Relaxed structures: Ag2B

In Ag2B, every Ag atom was replaced by Mg, In or Hg. Each began in the structure of Ag2B, and the atoms and the lattice relaxed within its symmetry.

In2B (Pnnm), relaxed in PBE (VASP):
{"group": "Pnnm", "cell": {"a": 5.246, "b": 5.934, "c": 3.787}, "sites": [["B", "2a", 0, 0, 0], ["In", "4g", 0.2424, 0.3519, 0]]}

Hg2B (Pnnm), held on the lattice of Ag2B, relaxed in PBE (VASP):
{"group": "Pnnm", "cell": {"a": 5.05, "b": 5.12, "c": 3.658}, "sites": [["B", "2a", 0, 0, 0], ["Hg", "4g", 0.1879, 0.7872, 0.5]]}
